Crystal record: PdAu2Sn6 (C2/m)

The starting structure is a calculated one from the Alexandria database (agm005655774).

We optimised the atoms and lattice with plane-wave r2SCAN in our DFT code, keeping the symmetry. For comparison we relaxed it with PBEsol (our DFT code).

Computing times, on virtual CPUs of a shared AMD EPYC server
Method | k-points | One run
r2SCAN (our DFT code) | 7×7×7 | 2.3 min on 2 CPUs
r2SCAN (VASP) | 7×7×7 | not given
PBEsol (our DFT code) | 7×7×7 | 82 s on 2 CPUs
r2SCAN (our DFT code, second run) | 7×7×7 | 2 min on 4 CPUs
HSE06 (our DFT code) | 7×7×7 | 91 s on 16 CPUs
HSE12s (our DFT code) | 7×7×7 | 1.9 min on 16 CPUs
One run is the wall time to compute the 9-atom cell from scratch, at fixed geometry with those k-points, plus any analysis of its bands, orbitals and charges, which differs between methods.

The density of states is a broadened average over interpolated bands, and can be 20% or more from the value at the Fermi level itself.

data_PdAu2Sn6
_symmetry_space_group_name_H-M 'C2/m'
_symmetry_Int_Tables_number 12
_cell_length_a 13.213
_cell_length_b 4.977
_cell_length_c 9.362
_cell_angle_alpha 90
_cell_angle_beta 130.34
_cell_angle_gamma 90
loop_
_atom_site_label
_atom_site_fract_x
_atom_site_fract_y
_atom_site_fract_z
Pd1 0 0 0
Sn1 0.0702 0 0.785
Sn2 0.2373 0 0.3648
Sn3 0.6224 0 0.014
Au1 0.1571 0 0.5857

Property | Method and value
Formation energy (eV/atom) | r2SCAN gives −0.076, PBEsol gives −0.153
Volume per atom (Å³) | r2SCAN gives 26.07, PBEsol gives 25.57
Density of states at E_F (states/eV per atom) | r2SCAN gives 0.38, PBEsol gives 0.41
Highest phonon at Γ (cm⁻¹) | PBEsol gives 180

It has no band gap in r2SCAN. It has none in HSE06 or HSE12s either. The machine-learned potential PET-MAD-S 1.6 has no result, as it relaxes the parent to another structure.

At 0 K, PBEsol finds a vibration that is very soft or unstable.